Trigonal Pd4Te5S3 from first principles

Pd4Te5S3 was built from PdSe2 (Pbca) by replacing Se by Te, then replacing 37.5% of the Te by S in an ordered pattern.

Method
Structure relaxed by PBE in the program VASP. Relaxed separately: the machine-learned potential MACE-MPA-0.

Computing times, on virtual CPUs of a shared Intel Xeon (Granite Rapids) server
Method | k-points | One run
PBE (VASP) | 5×5×5 | not given
HSEsol (our DFT code) | 3×3×3 | 4.1 min on 2 CPUs
MACE-MPA-0 | n/a | under 1 s on 1 CPU
One run is the wall time to compute the 12-atom cell from scratch, at fixed geometry with those k-points, plus any analysis of its bands, orbitals and charges, which differs between methods.

The density of states is a broadened average over interpolated bands, and can be 20% or more from the value at the Fermi level itself. The formation energy's elemental references include the S8 molecule.

Properties
Property | PBE | MACE-MPA-0
Formation energy (eV/atom) | −0.216 | −0.248
Volume per atom (Å³) | 22.39 | 22.24
Bulk modulus (GPa) | n/a | 55
Density of states within 0.4 eV of E_F (states/eV per atom) | 0.57 | n/a

It has no band gap in PBE, and the states at the Fermi level are mainly Pd d and Te p.

Stability
At 0 K, MACE-MPA-0 finds no imaginary vibration at the zone centre.

Structure
The crystal is trigonal (R3). Its primitive cell in POSCAR format:
Pd4Te5S3
1.0
6.4525 -0.0169 0.0169
-0.0169 6.4525 0.0169
0.0169 0.0169 6.4525
Te S Pd
5 3 4
Direct
0.6167 0.1166 0.1126
0.1166 0.3874 0.8833
0.3874 0.6167 0.3834
0.8706 0.8706 0.6294
0.123 0.123 0.377
0.6052 0.3922 0.6096
0.8904 0.6052 0.1078
0.3922 0.8904 0.8948
0.4972 0.0075 0.5177
0.9823 0.4972 0.4925
0.5109 0.5109 0.9891
0.0075 0.9823 0.0028